Relaxed structures: Y2C

In Y2C, every C atom was replaced by B, Si or Ge. Each began in the structure of Y2C, and the atoms and the lattice relaxed within its symmetry.

Y2C (R-3m), relaxed in LDA (GPAW):
{"group": "R-3m", "cell": {"a": 3.517, "c": 18.058}, "sites": [["C", "3a", 0, 0, 0], ["Y", "6c", 0, 0, 0.2598]]}

Y2C (R-3m), relaxed in LAK (VASP):
{"group": "R-3m", "cell": {"a": 3.659, "c": 18.395}, "sites": [["C", "3a", 0, 0, 0], ["Y", "6c", 0, 0, 0.2595]]}

Y2C (R-3m), relaxed in mBEEF (VASP):
{"group": "R-3m", "cell": {"a": 3.628, "c": 18.335}, "sites": [["C", "3a", 0, 0, 0], ["Y", "6c", 0, 0, 0.26]]}

Y2C (R-3m), relaxed in rev-vdW-DF2 (CP2K):
{"group": "R-3m", "cell": {"a": 3.591, "c": 18.303}, "sites": [["C", "3a", 0, 0, 0], ["Y", "6c", 0, 0, 0.2596]]}

Y2B (R-3m), relaxed in LDA (GPAW):
{"group": "R-3m", "cell": {"a": 3.599, "c": 18.651}, "sites": [["B", "3a", 0, 0, 0], ["Y", "6c", 0, 0, 0.2545]]}

Y2B (R-3m), relaxed in LAK (VASP):
{"group": "R-3m", "cell": {"a": 3.881, "c": 19.049}, "sites": [["B", "3a", 0, 0, 0], ["Y", "6c", 0, 0, 0.2627]]}

Y2B (R-3m), relaxed in mBEEF (VASP):
{"group": "R-3m", "cell": {"a": 3.855, "c": 19.006}, "sites": [["B", "3a", 0, 0, 0], ["Y", "6c", 0, 0, 0.2633]]}

Y2B (R-3m), relaxed in HSE06 (our DFT code):
{"group": "R-3m", "cell": {"a": 3.868, "c": 19.078}, "sites": [["B", "3a", 0, 0, 0], ["Y", "6c", 0, 0, 0.2645]]}

Y2B (R-3m), relaxed in rev-vdW-DF2 (CP2K):
{"group": "R-3m", "cell": {"a": 3.672, "c": 18.938}, "sites": [["B", "3a", 0, 0, 0], ["Y", "6c", 0, 0, 0.2541]]}

Y2Si (R-3m), unstable to distortion according to a learned potential, relaxed in LDA (GPAW):
{"group": "R-3m", "cell": {"a": 4.011, "c": 17.776}, "sites": [["Si", "3a", 0, 0, 0], ["Y", "6c", 0, 0, 0.2464]]}

Y2Si (R-3m), unstable to distortion according to a learned potential, relaxed in LAK (VASP):
{"group": "R-3m", "cell": {"a": 4.155, "c": 18.551}, "sites": [["Si", "3a", 0, 0, 0], ["Y", "6c", 0, 0, 0.249]]}

Y2Si (R-3m), unstable to distortion according to a learned potential, relaxed in mBEEF (VASP):
{"group": "R-3m", "cell": {"a": 4.118, "c": 18.765}, "sites": [["Si", "3a", 0, 0, 0], ["Y", "6c", 0, 0, 0.2503]]}

Y2Si (R-3m), unstable to distortion according to a learned potential, relaxed in HSE06 (our DFT code):
{"group": "R-3m", "cell": {"a": 4.107, "c": 18.557}, "sites": [["Si", "3a", 0, 0, 0], ["Y", "6c", 0, 0, 0.2493]]}

Y2Si (R-3m), unstable to distortion according to a learned potential, relaxed in rev-vdW-DF2 (CP2K):
{"group": "R-3m", "cell": {"a": 4.093, "c": 18.143}, "sites": [["Si", "3a", 0, 0, 0], ["Y", "6c", 0, 0, 0.2472]]}

Y2Ge (R-3m), unstable to distortion according to a learned potential, relaxed in r2SCAN (our DFT code):
{"group": "R-3m", "cell": {"a": 4.147, "c": 18.474}, "sites": [["Ge", "3a", 0, 0, 0], ["Y", "6c", 0, 0, 0.2487]]}

Y2Ge (R-3m), unstable to distortion according to a learned potential, relaxed in PBEsol (our DFT code):
{"group": "R-3m", "cell": {"a": 4.087, "c": 18.087}, "sites": [["Ge", "3a", 0, 0, 0], ["Y", "6c", 0, 0, 0.247]]}

Y2Ge (R-3m), unstable to distortion according to a learned potential, relaxed in LDA (GPAW):
{"group": "R-3m", "cell": {"a": 4.045, "c": 17.739}, "sites": [["Ge", "3a", 0, 0, 0], ["Y", "6c", 0, 0, 0.2461]]}

Y2Ge (R-3m), unstable to distortion according to a learned potential, relaxed in LAK (VASP):
{"group": "R-3m", "cell": {"a": 4.196, "c": 18.494}, "sites": [["Ge", "3a", 0, 0, 0], ["Y", "6c", 0, 0, 0.2481]]}

Y2Ge (R-3m), unstable to distortion according to a learned potential, relaxed in mBEEF (VASP):
{"group": "R-3m", "cell": {"a": 4.122, "c": 18.795}, "sites": [["Ge", "3a", 0, 0, 0], ["Y", "6c", 0, 0, 0.2496]]}

Y2Ge (R-3m), unstable to distortion according to a learned potential, relaxed in HSE06 (our DFT code):
{"group": "R-3m", "cell": {"a": 4.135, "c": 18.62}, "sites": [["Ge", "3a", 0, 0, 0], ["Y", "6c", 0, 0, 0.2491]]}

Y2Ge (R-3m), unstable to distortion according to a learned potential, relaxed in rev-vdW-DF2 (CP2K):
{"group": "R-3m", "cell": {"a": 4.14, "c": 18.095}, "sites": [["Ge", "3a", 0, 0, 0], ["Y", "6c", 0, 0, 0.2462]]}

Y2B (R-3m), held on the lattice of Y2C, relaxed in LDA (GPAW):
{"group": "R-3m", "cell": {"a": 3.517, "c": 18.057}, "sites": [["B", "3a", 0, 0, 0], ["Y", "6c", 0, 0, 0.2508]]}

Y2B (R-3m), held on the lattice of Y2C, relaxed in LAK (VASP):
{"group": "R-3m", "cell": {"a": 3.659, "c": 18.398}, "sites": [["B", "3a", 0, 0, 0], ["Y", "6c", 0, 0, 0.2508]]}

Y2B (R-3m), held on the lattice of Y2C, relaxed in mBEEF (VASP):
{"group": "R-3m", "cell": {"a": 3.628, "c": 18.334}, "sites": [["B", "3a", 0, 0, 0], ["Y", "6c", 0, 0, 0.2524]]}

Y2B (R-3m), held on the lattice of Y2C, relaxed in HSE06 (our DFT code):
{"group": "R-3m", "cell": {"a": 3.623, "c": 18.255}, "sites": [["B", "3a", 0, 0, 0], ["Y", "6c", 0, 0, 0.2508]]}

Y2B (R-3m), held on the lattice of Y2C, relaxed in rev-vdW-DF2 (CP2K):
{"group": "R-3m", "cell": {"a": 3.591, "c": 18.301}, "sites": [["B", "3a", 0, 0, 0], ["Y", "6c", 0, 0, 0.2507]]}
